Relaxed structures: ZrTa5C6

Films of ZrTa5C6 with (010) faces were cut to different thicknesses. Each has the bulk's composition, and bare surfaces. The in-plane lattice was held at the bulk's, and all atoms relaxed.

ZrTa5C6 (Cmmm), relaxed in PBEsol (GPAW):
{"group": "Cmmm", "cell": {"a": 4.478, "b": 13.413, "c": 4.479}, "sites": [["C", "2b", 0, 0.5, 0], ["C", "2d", 0, 0, 0.5], ["C", "4i", 0, 0.1671, 0], ["C", "4j", 0, 0.3307, 0.5], ["Ta", "2a", 0, 0, 0], ["Ta", "4i", 0, 0.333, 0], ["Ta", "4j", 0, 0.1664, 0.5], ["Zr", "2c", 0, 0.5, 0.5]]}

The (010) surface of ZrTa5C6 (Cmmm), 6.7 Å film, relaxed in r2SCAN (VASP):
12
Lattice="4.5068 0 0 0 4.5068 0 0 0 17.5452" pbc="T T F"
C 2.253 0 6.42
C 0 2.253 6.463
Ta 0 0 6.674
Ta 2.253 2.253 6.674
C 0 0 8.773
Zr 2.253 0 8.773
Ta 0 2.253 8.773
C 2.253 2.253 8.773
Ta 0 0 10.871
Ta 2.253 2.253 10.871
C 2.253 0 11.125
C 0 2.253 11.082

The (010) surface of ZrTa5C6 (Cmmm), 6.7 Å film, relaxed in PBEsol (GPAW):
12
Lattice="4.4789 0 0 0 4.4789 0 0 0 17.5452" pbc="T T F"
C 2.239 0 6.435
C 0 2.239 6.473
Ta 0 0 6.682
Ta 2.239 2.239 6.682
C 0 0 8.773
Zr 2.239 0 8.773
Ta 0 2.239 8.773
C 2.239 2.239 8.773
Ta 0 0 10.863
Ta 2.239 2.239 10.863
C 2.239 0 11.111
C 0 2.239 11.072

The (010) surface of ZrTa5C6 (Cmmm), 13.4 Å film, relaxed in r2SCAN (VASP):
24
Lattice="4.5071 0 0 0 4.5065 0 0 0 24.2517" pbc="T T F"
C 2.254 0 6.425
C 0 2.253 6.455
Ta 0 0 6.641
Ta 2.254 2.253 6.635
C 0 0 8.729
C 2.254 2.253 8.714
Zr 2.254 0 8.793
Ta 0 2.253 8.798
Ta 0 0 10.978
C 0 2.253 11.029
Ta 2.254 2.253 10.984
C 2.254 0 11.058
C 0 0 13.223
C 2.254 2.253 13.194
Ta 2.254 0 13.267
Ta 0 2.253 13.273
Ta 0 0 15.454
C 2.254 0 15.537
C 0 2.253 15.522
Zr 2.254 2.253 15.458
Ta 2.254 0 17.617
Ta 0 2.253 17.61
C 0 0 17.797
C 2.254 2.253 17.826

The (010) surface of ZrTa5C6 (Cmmm), 13.4 Å film, relaxed in PBEsol (GPAW):
24
Lattice="4.4793 0 0 0 4.4784 0 0 0 24.2517" pbc="T T F"
C 2.24 0 6.456
C 0 2.239 6.483
Ta 0 0 6.669
Ta 2.24 2.239 6.663
C 2.24 2.239 8.741
C 0 0 8.753
Zr 2.24 0 8.808
Ta 0 2.239 8.811
Ta 0 0 10.985
C 0 2.239 11.032
Ta 2.24 2.239 10.989
C 2.24 0 11.057
C 0 0 13.22
C 2.24 2.239 13.195
Ta 2.24 0 13.263
Ta 0 2.239 13.267
Ta 0 0 15.441
Zr 2.24 2.239 15.443
C 2.24 0 15.51
C 0 2.239 15.498
Ta 2.24 0 17.589
Ta 0 2.239 17.583
C 0 0 17.769
C 2.24 2.239 17.796

The (010) surface of ZrTa5C6 (Cmmm), 20.1 Å film, relaxed in r2SCAN (VASP):
36
Lattice="4.5071 0 0 0 4.5065 0 0 0 30.9582" pbc="T T F"
C 2.254 0 6.414
C 0 2.253 6.441
Ta 0 0 6.623
Ta 2.254 2.253 6.617
C 0 0 8.713
C 2.254 2.253 8.698
Zr 2.254 0 8.782
Ta 0 2.253 8.781
Ta 0 0 10.97
C 2.254 0 11.035
C 0 2.253 11.008
Ta 2.254 2.253 10.975
C 0 0 13.212
Ta 2.254 0 13.241
C 2.254 2.253 13.184
Ta 0 2.253 13.255
Ta 0 0 15.479
C 2.254 0 15.479
C 0 2.253 15.479
Zr 2.254 2.253 15.479
C 0 0 17.746
Ta 2.254 0 17.717
Ta 0 2.253 17.704
C 2.254 2.253 17.774
C 2.254 0 19.923
C 0 2.253 19.95
Ta 0 0 19.988
Ta 2.254 2.253 19.984
C 0 0 22.245
Zr 2.254 0 22.177
Ta 0 2.253 22.177
C 2.254 2.253 22.26
Ta 0 0 24.335
Ta 2.254 2.253 24.341
C 2.254 0 24.544
C 0 2.253 24.517

The (010) surface of ZrTa5C6 (Cmmm), 20.1 Å film, relaxed in PBEsol (GPAW):
36
Lattice="4.4793 0 0 0 4.4784 0 0 0 30.9582" pbc="T T F"
C 2.24 0 6.454
C 0 2.239 6.48
Ta 0 0 6.661
Ta 2.24 2.239 6.656
C 0 0 8.749
C 2.24 2.239 8.737
Zr 2.24 0 8.806
Ta 0 2.239 8.807
Ta 0 0 10.993
C 0 2.239 11.026
Ta 2.24 2.239 10.993
C 2.24 0 11.05
C 0 0 13.224
C 2.24 2.239 13.198
Ta 2.24 0 13.257
Ta 0 2.239 13.264
Ta 0 0 15.479
C 2.24 0 15.479
C 0 2.239 15.479
Zr 2.24 2.239 15.479
C 0 0 17.735
Ta 2.24 0 17.701
Ta 0 2.239 17.695
C 2.24 2.239 17.76
C 2.24 0 19.908
C 0 2.239 19.932
Ta 0 0 19.965
Ta 2.24 2.239 19.965
C 0 0 22.21
Zr 2.24 0 22.152
Ta 0 2.239 22.151
C 2.24 2.239 22.221
Ta 0 0 24.297
Ta 2.24 2.239 24.302
C 2.24 0 24.504
C 0 2.239 24.478
